Computed properties of CaRhAg (Imma)

The starting structure is a calculated one from the Alexandria database (agm002052244).

How was it computed?
We optimised the atoms and lattice with plane-wave r2SCAN, keeping the symmetry. For comparison we relaxed it with PBEsol.

Computing times, on virtual CPUs of a shared AMD EPYC server
Method | k-points | One run
r2SCAN | 10×10×10 | 2 min on 1 CPU
PBEsol | 10×10×10 | 77 s on 1 CPU
r2SCAN+rVV10 | 10×10×10 | 89 s on 1 CPU
HSE06 | 8×8×8 | 84 s on 8 CPUs
PBEsol+DMFT (w2dynamics) | 8×8×8 | not given
One run is the wall time to compute the 6-atom cell from scratch, at fixed geometry with those k-points, plus any analysis of its bands, orbitals and charges, which differs between methods. DMFT's k-points and times are for primitive cells, which can have fewer atoms, and one run covers its bands and all the iterations of its loop.

The plasma energy is the unscreened one, from the bands' slopes on the Fermi surface, which was sampled on a fine grid of its own, and not on the k-mesh. It is not the plasmon's energy, which is shifted by transitions between bands. Among metals that have been measured, Drude fits to optical data mostly come within 10% of such values for simple and noble metals. They are up to about 40% lower for transition metals and their compounds, and lower still for strongly correlated ones. The mean over directions is a root mean square. The resistivity is only the part that phonons cause in a perfect, ordered crystal, by the Boltzmann equation with harmonic phonons and no thermal expansion. In tests, half of 74 compounds measured 1.1 to 2 times r2SCAN's value, or 1.2 to 2.1 times PBEsol's, in part from their defects. A quarter measured more, carbides often several times as much, and a few about a third less than was computed. The mean over directions is the inverse of the mean conductivity, and is near a polycrystal's value.

Where are the atoms?
data_CaRhAg
_symmetry_space_group_name_H-M 'Imma'
_symmetry_Int_Tables_number 74
_cell_length_a 5.459
_cell_length_b 5.47
_cell_length_c 7.766
_cell_angle_alpha 90
_cell_angle_beta 90
_cell_angle_gamma 90
loop_
_atom_site_label
_atom_site_fract_x
_atom_site_fract_y
_atom_site_fract_z
Ca1 0 0.25 0.617
Rh1 0.25 0.25 0.25
Ag1 0 0 0

What does the calculation predict?
Method | Formation energy (eV/atom) | Volume per atom (Å³) | Resistivity from phonons at 300 K (mean over directions), in μΩ cm | Drude plasma energy (mean over directions), in eV
r2SCAN | −0.313 | 19.33 | 40.7 | 3.76
PBEsol | −0.288 | 18.86 | 36.4 | 3.79

It has no band gap in r2SCAN, and the states at the Fermi level are mainly Rh d. It has none in HSE06 either. Dynamical mean-field theory (PBEsol+DMFT in w2dynamics; U = 4.5 eV and J = 0.67 eV on Rh d) describes the paramagnet at 600 K. Such results depend on U and J. The paramagnet is a Fermi liquid. It has a mass enhancement of 1.2 and no large unscreened d moment.

What is known of its stability?
At 0 K, r2SCAN finds no imaginary vibration in a supercell of 48 atoms.